Relaxed structures: ZnGa2S2TeSe

A uniaxial stress strained ZnGa2S2TeSe along [001]. Positive strain is tensile. Indices refer to the conventional cell of the ordered crystal (P1). The atoms and the rest of the lattice relaxed, so that the only stress is the imposed one.

ZnGa2S2TeSe (P1), -0.8% uniaxial strain along [001], relaxed in HSE06 (VASP):
7
Lattice="-2.1518 -0.9873 -5.0619 -2.1575 5.1791 0.0849 6.5378 -0.0188 0.0294" pbc="T T T"
Te -0.896 1.212 -4.336
S 2.093 2.791 -3.056
Ga 4.242 2.293 -2.417
S -1.198 4.245 -1.824
Ga 0.993 3.803 -1.306
Se 4.153 0.681 -0.594
Zn 6.46 0.021 0.012

ZnGa2S2TeSe (P1), -0.8% uniaxial strain along [001], relaxed in PBEsol (GPAW):
7
Lattice="-2.1312 -0.9729 -4.9791 -2.1433 5.1149 0.084 6.5137 -0.0103 0.0109" pbc="T T T"
Te -0.836 1.164 -4.256
S 2.065 2.718 -3.064
Ga 4.238 2.27 -2.4
S -1.198 4.261 -1.836
Ga 0.996 3.763 -1.284
Se 4.142 0.704 -0.528
Zn 6.438 0.025 -0.009

ZnGa2S2TeSe (P1), -0.8% uniaxial strain along [001], relaxed in r2SCAN (VASP):
7
Lattice="-2.1483 -0.982 -5.0349 -2.1593 5.164 0.0843 6.5391 -0.0204 0.0244" pbc="T T T"
Te -0.894 1.202 -4.313
S 2.091 2.777 -3.055
Ga 4.241 2.286 -2.409
S -1.2 4.246 -1.818
Ga 0.992 3.793 -1.303
Se 4.163 0.679 -0.58
Zn 6.463 0.019 0.007

ZnGa2S2TeSe (P1), +0.8% uniaxial strain along [001], relaxed in HSE06 (VASP):
7
Lattice="-2.1739 -0.9761 -5.0318 -2.1774 5.1477 0.0779 6.6432 0.0005 0.0095" pbc="T T T"
Te -0.907 1.21 -4.316
S 2.158 2.79 -3.057
Ga 4.321 2.306 -2.424
S -1.189 4.226 -1.824
Ga 1.019 3.792 -1.316
Se 4.232 0.693 -0.599
Zn 6.556 0.039 -0.014

ZnGa2S2TeSe (P1), +0.8% uniaxial strain along [001], relaxed in PBEsol (GPAW):
7
Lattice="-2.1525 -0.9606 -4.9462 -2.1622 5.0808 0.0764 6.6187 0.0101 -0.0102" pbc="T T T"
Te -0.844 1.162 -4.233
S 2.13 2.715 -3.065
Ga 4.317 2.282 -2.408
S -1.189 4.239 -1.836
Ga 1.023 3.751 -1.295
Se 4.221 0.717 -0.534
Zn 6.534 0.044 -0.036

ZnGa2S2TeSe (P1), +0.8% uniaxial strain along [001], relaxed in r2SCAN (VASP):
7
Lattice="-2.1683 -0.9709 -5.0001 -2.179 5.1324 0.0782 6.6445 -0.001 0.0018" pbc="T T T"
Te -0.903 1.199 -4.287
S 2.156 2.777 -3.054
Ga 4.32 2.298 -2.414
S -1.19 4.225 -1.818
Ga 1.019 3.783 -1.311
Se 4.241 0.692 -0.583
Zn 6.561 0.037 -0.028

ZnGa2S2TeSe (P1), +1.6% uniaxial strain along [001], relaxed in HSE06 (VASP) (doubtful: two programs disagree under PBEsol):
7
Lattice="-2.1859 -0.9714 -5.0172 -2.1877 5.1317 0.0752 6.6959 0.0097 0.0007" pbc="T T T"
Te -0.915 1.208 -4.306
S 2.189 2.788 -3.055
Ga 4.36 2.312 -2.426
S -1.185 4.215 -1.823
Ga 1.032 3.786 -1.32
Se 4.271 0.699 -0.601
Zn 6.604 0.047 -0.027

ZnGa2S2TeSe (P1), +1.6% uniaxial strain along [001], relaxed in PBEsol (GPAW) (doubtful: two programs disagree under PBEsol):
7
Lattice="-2.164 -0.9558 -4.931 -2.1721 5.0648 0.0736 6.6713 0.0199 -0.0197" pbc="T T T"
Te -0.851 1.16 -4.223
S 2.162 2.714 -3.064
Ga 4.356 2.289 -2.41
S -1.185 4.228 -1.835
Ga 1.036 3.745 -1.3
Se 4.26 0.722 -0.537
Zn 6.581 0.054 -0.049

ZnGa2S2TeSe (P1), +1.6% uniaxial strain along [001], relaxed in r2SCAN (VASP) (doubtful: two programs disagree under PBEsol):
7
Lattice="-2.1797 -0.9661 -4.9854 -2.1891 5.1162 0.0757 6.6972 0.0086 -0.0078" pbc="T T T"
Te -0.909 1.197 -4.277
S 2.188 2.775 -3.053
Ga 4.36 2.304 -2.417
S -1.186 4.215 -1.818
Ga 1.032 3.777 -1.316
Se 4.281 0.698 -0.586
Zn 6.608 0.045 -0.041

ZnGa2S2TeSe (P1), +1.6% uniaxial strain along [001], other dimensions held, relaxed in HSE06 (VASP):
7
Lattice="-2.1971 -0.9815 -5.0475 -2.2019 5.1641 0.081 6.6959 -0.0092 0.0196" pbc="T T T"
Te -0.938 1.211 -4.328
S 2.176 2.798 -3.05
Ga 4.347 2.306 -2.419
S -1.2 4.228 -1.818
Ga 1.019 3.8 -1.314
Se 4.268 0.682 -0.599
Zn 6.604 0.028 -0.01

ZnGa2S2TeSe (P1), +1.6% uniaxial strain along [001], other dimensions held, relaxed in PBEsol (GPAW):
7
Lattice="-2.1758 -0.9662 -4.9621 -2.1871 5.0976 0.0799 6.6713 0 0" pbc="T T T"
Te -0.875 1.163 -4.245
S 2.148 2.723 -3.058
Ga 4.342 2.283 -2.403
S -1.2 4.242 -1.83
Ga 1.022 3.758 -1.294
Se 4.257 0.705 -0.533
Zn 6.581 0.034 -0.031

ZnGa2S2TeSe (P1), +1.6% uniaxial strain along [001], other dimensions held, relaxed in r2SCAN (VASP):
7
Lattice="-2.1919 -0.9763 -5.0164 -2.2033 5.148 0.0813 6.6972 -0.0104 0.0123" pbc="T T T"
Te -0.932 1.199 -4.299
S 2.174 2.785 -3.047
Ga 4.345 2.298 -2.409
S -1.201 4.228 -1.814
Ga 1.018 3.789 -1.308
Se 4.277 0.681 -0.582
Zn 6.61 0.027 -0.025
